Relaxed structures from a DFT study of ZnO (P63mc) with Zr on 6.25% of the Zn sites (2.6×10²¹ cm⁻³); periodic array of neutral dopants, at the undoped r2SCAN lattice

They can include metastable forms, forms that only their symmetry keeps from distorting, and reference structures, such as a clean host or a free molecule. Many lattices were held, and may come from another functional.

A doped cell (Zn15ZrO16), relaxed in r2SCAN on the undoped crystal's lattice:
{"group": "P3m1", "cell": {"a": 6.471, "c": 10.423}, "sites": [["O", "1b", "1/3", "2/3", 0.4382], ["O", "1b", "1/3", "2/3", 0.9379], ["O", "1c", "2/3", "1/3", 0.1757], ["O", "1c", "2/3", "1/3", 0.7087], ["O", "3d", 0.1655, 0.331, 0.1914], ["O", "3d", 0.1686, 0.3371, 0.6871], ["O", "3d", 0.3244, 0.1622, 0.9362], ["O", "3d", 0.3387, 0.1693, 0.4436], ["Zn", "1b", "1/3", "2/3", 0.251], ["Zn", "1b", "1/3", "2/3", 0.7479], ["Zn", "1c", "2/3", "1/3", 0.5095], ["Zn", "3d", 0.1682, 0.3364, 0.4968], ["Zn", "3d", 0.1704, 0.3408, 0.0054], ["Zn", "3d", 0.3218, 0.1609, 0.7368], ["Zn", "3d", 0.3285, 0.1643, 0.2571], ["Zr", "1c", "2/3", "1/3", 0.9854]]}
